Relaxed structures: Al3InP2Sb2

Films of Al3InP2Sb2 with (010) faces were cut to different thicknesses. Each has the bulk's composition, and bare surfaces. Indices refer to the conventional cell of the ordered crystal (Cm). The in-plane lattice was held at the bulk's, and all atoms relaxed.

The (010) surface of Al3InP2Sb2 (Cm), 4.2 Å film, relaxed in PBE:
16
Lattice="7.296 0 0 -2.3621 13.7795 0 0 0 15.1118" pbc="T T F"
Sb 3.604 12.785 5.86
Sb -1.348 9.167 6.117
P 3.412 2.706 6.545
P 1.005 5.79 6.566
Al 3.812 10.439 7.117
In 3.796 0.264 7.173
Al -0.89 6.863 7.41
Al 1.464 3.659 7.451
Al 0.283 10.549 7.66
Al -2.071 13.753 7.701
In 2.615 7.154 7.938
Al 4.994 3.549 7.995
P -0.176 12.68 8.546
P 2.231 9.596 8.567
Sb -0.167 2.277 8.995
Sb 4.785 5.895 9.252

The (010) surface of Al3InP2Sb2 (Cm), 6.3 Å film, relaxed in PBE:
24
Lattice="7.296 0 0 -2.3621 13.7795 0 0 0 17.2235" pbc="T T F"
Sb 3.764 12.876 6.122
Sb -1.033 9.495 6.201
P 1.295 5.965 6.324
P 3.483 2.716 6.449
In 3.621 0.197 6.865
Al -0.744 6.933 6.869
Al 1.424 3.707 6.961
Al 3.86 10.372 6.992
Sb -0.264 2.403 8.612
Al 4.399 3.182 8.612
Sb 4.863 5.833 8.612
In 2.234 6.875 8.612
P 2.324 9.51 8.612
Al -0.004 10.302 8.612
P -0.199 12.723 8.612
Al 4.804 13.452 8.612
Al 3.86 10.372 10.231
Al 1.424 3.707 10.262
In 3.621 0.197 10.358
Al -0.744 6.933 10.355
P 3.483 2.716 10.774
P 1.295 5.965 10.9
Sb -1.033 9.495 11.022
Sb 3.764 12.876 11.102

The (010) surface of Al3InP2Sb2 (Cm), 8.4 Å film, relaxed in PBE:
32
Lattice="7.296 0 0 -2.3621 13.7795 0 0 0 19.3353" pbc="T T F"
Sb 3.782 12.825 6.021
Sb -1.109 9.473 6.182
P 1.266 5.991 6.313
P 3.564 2.742 6.497
In 3.771 0.241 6.992
Al 1.519 3.766 7.035
Al -0.753 6.948 6.97
Al 3.867 10.409 7.141
Al 4.965 13.564 8.347
In 2.228 6.908 8.537
Al 0.021 10.35 8.485
Sb -0.116 2.466 8.644
Al 4.573 3.257 8.569
P -0.103 12.767 8.636
Sb 4.87 5.9 8.734
P 2.295 9.52 8.69
P 3.476 2.63 10.645
Sb 3.689 12.79 10.602
P 1.078 5.878 10.7
Sb -1.297 9.356 10.691
In 3.409 0.018 10.799
Al 3.392 10.146 10.766
Al 1.202 3.461 10.85
Al 6.146 6.675 10.989
Al 5.048 3.519 12.195
In 2.59 7.13 12.344
Al 0.338 10.656 12.301
Al 0.428 0.059 12.365
P 2.383 9.631 12.838
P 0.085 12.881 13.022
Sb 0.072 2.583 13.154
Sb 4.964 5.935 13.314

The (010) surface of Al3InP2Sb2 (Cm), 10.6 Å film, relaxed in PBE:
40
Lattice="7.296 0 0 -2.3621 13.7795 0 0 0 21.447" pbc="T T F"
Sb 3.794 12.846 6.079
Sb -1.059 9.508 6.184
P 1.34 6.016 6.317
P 3.582 2.767 6.554
Al -0.695 6.967 6.896
In 3.766 0.267 6.987
Al 1.527 3.787 7.026
Al 3.908 10.415 7.146
Al 4.935 13.558 8.439
Al 0.06 10.37 8.499
Sb -0.138 2.468 8.59
Sb 4.907 5.895 8.596
In 2.286 6.922 8.566
P -0.12 12.772 8.597
Al 4.564 3.255 8.655
P 2.336 9.529 8.699
In 3.347 -0.001 10.724
P 3.464 2.621 10.724
Al 1.213 3.489 10.724
P 1.182 5.915 10.724
Al -1.034 6.764 10.724
Sb -1.178 9.446 10.724
Al 3.48 10.169 10.724
Sb 3.679 12.834 10.724
P 2.336 9.529 12.748
Al 4.564 3.255 12.792
Sb -0.138 2.468 12.857
Sb 4.907 5.895 12.851
In 2.286 6.922 12.881
Al 0.06 10.37 12.948
P -0.12 12.772 12.85
Al 4.935 13.558 13.008
Al 3.908 10.415 14.301
Al 1.527 3.787 14.421
In 3.766 0.267 14.46
Al -0.695 6.967 14.551
P 3.582 2.767 14.893
P 1.34 6.016 15.13
Sb -1.059 9.508 15.263
Sb 3.794 12.846 15.368
